HfPt3S8 (C2/m)

This crystal was derived from HfPt3Se8 (C2/m; itself made from PtSe2 by substitution) by replacing Se by S.

Method
PBE+D3(BJ): plane-wave DFT (our DFT code), gave the structure
HSE06: hybrid DFT (our DFT code), at the PBE+D3(BJ) geometry
LDA: plane-wave DFT (VASP), at the PBE+D3(BJ) geometry

Computing times, on virtual CPUs of a shared Intel Xeon (Granite Rapids) server
Method | k-points | One run
PBE+D3(BJ) (our DFT code) | 5×5×5 | 1.9 min on 1 CPU
LDA (VASP) | 5×5×5 | not given
HSE06 (our DFT code) | 3×3×3 | 3.1 min on 2 CPUs
One run is the wall time to compute the 12-atom cell from scratch, at fixed geometry with those k-points, plus any analysis of its bands, orbitals and charges, which differs between methods.

The HSE06 k-mesh misses a band edge, which was reached by a step of 0.25 eV along the PBE+D3(BJ) bands. Spin-orbit coupling is left out of the properties listed below, though the crystal holds Pt. The formation energy's elemental references include the S8 molecule.

Structure
data_HfPt3S8
_symmetry_space_group_name_H-M 'C2/m'
_symmetry_Int_Tables_number 12
_cell_length_a 10.794
_cell_length_b 7.06
_cell_length_c 6.086
_cell_angle_alpha 90
_cell_angle_beta 90.21
_cell_angle_gamma 90
loop_
_atom_site_label
_atom_site_fract_x
_atom_site_fract_y
_atom_site_fract_z
S1 0.3721 0.2369 0.1746
S2 0.1273 0 0.352
S3 0.615 0 0.3345
Hf1 0 0 0
Pt1 0 0.5 0
Pt2 0 0.2496 0.5

Properties
Band gap (eV): PBE+D3(BJ) gives 0.77, HSE06 gives 1.42, LDA gives 0.67
Formation energy (eV/atom): PBE+D3(BJ) gives −0.702
Volume per atom (Å³): PBE+D3(BJ) gives 19.33
Bulk modulus (GPa): PBE+D3(BJ) gives 43

In PBE+D3(BJ) the gap is indirect; the valence edge is mainly S p; the conduction edge is mainly S p and Pt d. The tight-binding model GFN1-xTB has no result, as it relaxes the crystal to another structure.

Stability
At 0 K, PBE+D3(BJ) finds it unstable, with imaginary vibration at the zone centre (down to 62i cm⁻¹).